Relaxed structures: Tl3In2I5

One point defect at a time was put into Tl3In2I5: I vacancy (next to 1 In and 5 Tl); In-on-Tl antisite (site 2 of 2); I interstitial. The perfect cell has 30 atoms. Its lattice was held, and the atoms relaxed.

A neutral I vacancy (next to 1 In and 5 Tl) in Tl3In2I5 (C2/m), 30-atom cell, relaxed in r2SCAN:
29
Lattice="-8.2339 -7.4494 -0.0057 -8.2339 7.4494 -0.0057 5.9898 0 -10.578" pbc="T T T"
Tl -2.324 -2.378 -10.489
Tl -2.324 2.378 -10.489
I -4.488 -4.966 -9.495
I -4.488 4.966 -9.495
Tl -6.667 -2.368 -8.53
Tl -6.667 2.368 -8.53
Tl 1.499 0 -8.388
I -9.027 0 -7.47
I -0.639 -2.648 -7.422
I -0.639 2.648 -7.422
In -2.977 0 -6.522
In -2.994 -4.996 -6.319
In -2.994 4.996 -6.319
I -5.155 -2.39 -5.349
I -5.155 2.39 -5.349
I -13.484 0 -5.127
In -7.461 -4.871 -4.249
In -7.479 0 -4.242
In -7.461 4.871 -4.249
I -1.51 0 -3.487
I -9.765 -2.41 -3.127
I -9.765 2.41 -3.127
Tl -3.715 -2.457 -2.13
Tl -3.715 2.457 -2.13
Tl -12.044 0 -1.988
I -6.096 -4.831 -1.02
I -5.998 0 -1.044
I -6.096 4.831 -1.02
Tl -0.055 0 -0.103

A neutral I vacancy (next to 1 In and 5 Tl) in Tl3In2I5 (C2/m), 30-atom cell, relaxed in PBEsol:
29
Lattice="-8.0358 -7.2676 -0.0062 -8.0358 7.2676 -0.0062 5.8449 0 -10.3248" pbc="T T T"
Tl -2.255 -2.333 -10.255
Tl -2.255 2.333 -10.255
I -4.379 -4.844 -9.26
I -4.379 4.844 -9.26
Tl -6.537 -2.334 -8.305
Tl -6.537 2.334 -8.305
Tl 1.459 0 -8.206
I -8.822 0 -7.284
I -0.638 -2.569 -7.236
I -0.638 2.569 -7.236
In -2.871 0 -6.358
In -2.937 -4.875 -6.162
In -2.937 4.875 -6.162
I -5.032 -2.34 -5.215
I -5.032 2.34 -5.215
I -13.164 0 -5.023
In -7.29 0 -4.158
In -7.275 -4.735 -4.142
In -7.275 4.735 -4.142
I -1.453 0 -3.388
I -9.524 -2.353 -3.063
I -9.524 2.353 -3.063
Tl -3.607 -2.392 -2.074
Tl -3.607 2.392 -2.074
Tl -11.773 0 -1.981
I -5.951 -4.705 -0.998
I -5.848 0 -1.031
I -5.951 4.705 -0.998
Tl -0.058 0 -0.099

A neutral I vacancy (next to 1 In and 5 Tl) in Tl3In2I5 (C2/m), 30-atom cell, relaxed in r2SCAN+rVV10:
29
Lattice="-8.1213 -7.3474 -0.007 -8.1213 7.3474 -0.007 5.9061 0 -10.4303" pbc="T T T"
Tl -2.42 -2.239 -10.253
Tl -2.42 2.239 -10.253
I -4.431 -4.935 -9.366
I -4.431 4.935 -9.366
Tl -6.476 -2.243 -8.505
Tl -6.476 2.243 -8.505
Tl 1.469 0 -8.174
I -8.872 0 -7.403
I -0.599 -2.683 -7.325
I -0.599 2.683 -7.325
In -2.915 0 -6.721
In -2.951 -4.961 -6.208
In -2.951 4.961 -6.208
I -5.019 -2.293 -5.355
I -5.019 2.293 -5.355
I -13.304 0 -4.931
In -7.354 -4.768 -4.193
In -7.378 0 -4.183
In -7.354 4.768 -4.193
I -1.46 0 -3.538
I -9.684 -2.33 -3.024
I -9.684 2.33 -3.024
Tl -3.663 -2.383 -2.124
Tl -3.663 2.383 -2.124
Tl -11.899 0 -1.656
I -6.058 -4.692 -1.014
I -5.946 0 -0.975
I -6.058 4.692 -1.014
Tl -0.048 0 -0.194

A neutral In-on-Tl antisite (site 2 of 2) in Tl3In2I5 (C2/m), 30-atom cell, relaxed in r2SCAN:
30
Lattice="-8.2339 -7.4494 -0.0057 -8.2339 7.4494 -0.0057 5.9898 0 -10.578" pbc="T T T"
I -4.49 -4.966 -9.529
I -4.493 0.002 -9.504
I -4.493 4.964 -9.504
Tl -6.765 -2.488 -8.471
Tl 1.469 0.005 -8.465
Tl -6.765 2.483 -8.45
I -0.78 -2.477 -7.378
I -9.014 -0.007 -7.384
I -0.781 2.483 -7.379
In -3.019 -4.966 -6.357
In -3.019 0.005 -6.337
In -3.019 4.961 -6.337
I -5.239 -7.447 -5.296
I -5.239 -2.486 -5.296
I -5.243 2.483 -5.269
In -7.464 -4.966 -4.245
In -7.473 -0.01 -4.245
In -7.473 4.976 -4.245
I -9.712 -2.498 -3.204
I -1.478 0.015 -3.198
I -9.699 2.483 -3.219
Tl -3.708 -2.484 -2.122
Tl -11.942 0.001 -2.128
In -3.707 2.483 -2.121
I -5.982 -4.966 -1.077
I -5.971 0.013 -1.092
I -5.971 4.953 -1.092
Tl -8.224 -2.473 -0.01
Tl -8.233 2.483 -0.011
Tl -8.224 7.44 -0.01

A neutral In-on-Tl antisite (site 2 of 2) in Tl3In2I5 (C2/m), 30-atom cell, relaxed in PBEsol:
30
Lattice="-8.0358 -7.2676 -0.0062 -8.0358 7.2676 -0.0062 5.8449 0 -10.3248" pbc="T T T"
I -4.382 -4.845 -9.3
I -4.387 0.002 -9.272
I -4.387 4.843 -9.272
Tl -6.609 -2.428 -8.271
Tl 1.426 0.005 -8.265
Tl -6.61 2.423 -8.249
I -0.768 -2.415 -7.196
I -8.804 -0.007 -7.203
I -0.768 2.423 -7.197
In -2.951 -4.845 -6.206
In -2.952 0.006 -6.184
In -2.952 4.839 -6.184
I -5.113 -7.266 -5.17
I -5.113 -2.425 -5.17
I -5.118 2.423 -5.14
In -7.28 -4.845 -4.146
In -7.292 -0.012 -4.146
In -7.292 4.857 -4.146
I -9.474 -2.439 -3.133
I -1.439 0.017 -3.126
I -9.461 2.423 -3.149
Tl -3.612 -2.424 -2.07
Tl -11.648 0.002 -2.076
In -3.611 2.423 -2.069
I -5.838 -4.845 -1.057
I -5.825 0.016 -1.073
I -5.825 4.829 -1.073
Tl -8.024 -2.41 -0.01
Tl -8.035 2.423 -0.011
Tl -8.024 7.255 -0.01

A neutral In-on-Tl antisite (site 2 of 2) in Tl3In2I5 (C2/m), 30-atom cell, relaxed in r2SCAN+rVV10:
30
Lattice="-8.1213 -7.3474 -0.007 -8.1213 7.3474 -0.007 5.9061 0 -10.4303" pbc="T T T"
I -4.429 -4.898 -9.396
I -4.435 0.002 -9.37
I -4.435 4.896 -9.37
Tl -6.677 -2.454 -8.356
Tl 1.444 0.005 -8.349
Tl -6.679 2.449 -8.334
I -0.774 -2.441 -7.275
I -8.895 -0.008 -7.282
I -0.774 2.449 -7.275
In -2.981 -4.898 -6.27
In -2.982 0.006 -6.248
In -2.982 4.892 -6.248
I -5.168 -7.345 -5.224
I -5.168 -2.451 -5.224
I -5.174 2.449 -5.195
In -7.359 -4.898 -4.189
In -7.371 -0.012 -4.189
In -7.371 4.91 -4.189
I -9.577 -2.465 -3.162
I -1.455 0.016 -3.155
I -9.564 2.449 -3.177
Tl -3.654 -2.451 -2.092
Tl -11.775 0.002 -2.099
In -3.652 2.449 -2.09
I -5.899 -4.898 -1.065
I -5.888 0.014 -1.081
I -5.888 4.884 -1.081
Tl -8.11 -2.438 -0.011
Tl -8.121 2.449 -0.011
Tl -8.11 7.336 -0.011

A neutral I interstitial in Tl3In2I5 (C2/m), 30-atom cell, relaxed in r2SCAN:
31
Lattice="-8.2339 -7.4494 -0.0057 -8.2339 7.4494 -0.0057 5.9898 0 -10.578" pbc="T T T"
Tl -1.936 -2.841 -10.411
Tl -10.169 0.217 -10.417
I -4.325 -0.332 -9.861
I -4.325 5.158 -9.861
I -4.576 -5.037 -9.429
Tl -6.805 -2.455 -8.565
Tl 1.429 -0.169 -8.56
I -8.142 2.413 -8.566
Tl -4.968 2.413 -8.027
I -0.876 2.413 -7.821
I -1.257 -1.847 -6.941
I -9.491 -0.777 -6.947
In -2.574 -5.037 -6.635
In -3.17 0.318 -6.019
In -3.17 4.508 -6.019
I -5.288 -2.227 -5.431
I -5.288 7.052 -5.431
In -7.345 -5.037 -4.737
I -5.906 2.413 -4.686
In -7.64 -0.25 -4.147
In -7.64 5.076 -4.147
I -9.795 2.413 -3.413
I -9.712 -2.806 -3.238
I -1.478 0.182 -3.232
Tl -3.683 -2.52 -2.302
Tl -11.917 -0.104 -2.308
I -5.998 -5.037 -1.91
Tl -3.769 2.413 -1.926
I -6.044 -0.203 -1.163
I -6.044 5.028 -1.163
Tl -8.247 2.413 -0.305

A neutral I interstitial in Tl3In2I5 (C2/m), 30-atom cell, relaxed in PBEsol:
31
Lattice="-8.0358 -7.2676 -0.0062 -8.0358 7.2676 -0.0062 5.8449 0 -10.3248" pbc="T T T"
Tl -1.873 -2.797 -10.172
Tl -9.908 0.237 -10.178
I -4.206 -0.36 -9.596
I -4.206 5.067 -9.596
I -4.453 -4.914 -9.179
Tl -6.661 -2.41 -8.363
Tl 1.375 -0.15 -8.357
I -7.954 2.354 -8.344
Tl -4.856 2.354 -7.858
I -0.87 2.354 -7.567
I -1.212 -1.825 -6.821
I -9.248 -0.734 -6.827
In -2.607 -4.914 -6.425
In -3.162 0.303 -5.929
In -3.162 4.405 -5.929
I -5.116 -2.289 -5.328
I -5.116 6.997 -5.328
In -7.205 -4.914 -4.619
I -5.712 2.354 -4.567
In -7.457 -0.281 -4.074
In -7.457 4.989 -4.074
I -9.523 2.354 -3.318
I -9.487 -2.752 -3.17
I -1.452 0.192 -3.164
Tl -3.573 -2.437 -2.241
Tl -11.609 -0.123 -2.247
Tl -3.678 2.354 -1.861
I -5.797 -4.914 -1.828
I -5.909 -0.191 -1.13
I -5.909 4.899 -1.13
Tl -8.064 2.354 -0.266

A neutral I interstitial in Tl3In2I5 (C2/m), 30-atom cell, relaxed in r2SCAN+rVV10:
31
Lattice="-8.1213 -7.3474 -0.007 -8.1213 7.3474 -0.007 5.9061 0 -10.4303" pbc="T T T"
Tl -1.908 -2.848 -10.28
Tl -10.029 0.26 -10.287
I -4.234 -0.353 -9.72
I -4.234 5.112 -9.72
I -4.561 -4.968 -9.279
Tl -6.739 -2.376 -8.456
Tl 1.383 -0.212 -8.449
I -8.005 2.38 -8.404
Tl -4.869 2.38 -7.923
I -0.845 2.38 -7.737
I -9.383 -0.766 -6.854
I -1.262 -1.822 -6.847
In -2.624 -4.968 -6.525
In -3.137 0.365 -5.923
In -3.137 4.394 -5.923
I -5.188 -2.213 -5.376
I -5.188 6.973 -5.376
In -7.221 -4.968 -4.699
I -5.85 2.38 -4.611
In -7.557 -0.277 -4.105
In -7.557 5.036 -4.105
I -9.676 2.38 -3.394
I -9.552 -2.807 -3.15
I -1.431 0.219 -3.143
Tl -3.603 -2.455 -2.278
Tl -11.724 -0.133 -2.285
I -5.85 -4.968 -1.878
Tl -3.756 2.38 -1.879
I -5.98 -0.223 -1.152
I -5.98 4.983 -1.152
Tl -8.151 2.38 -0.327
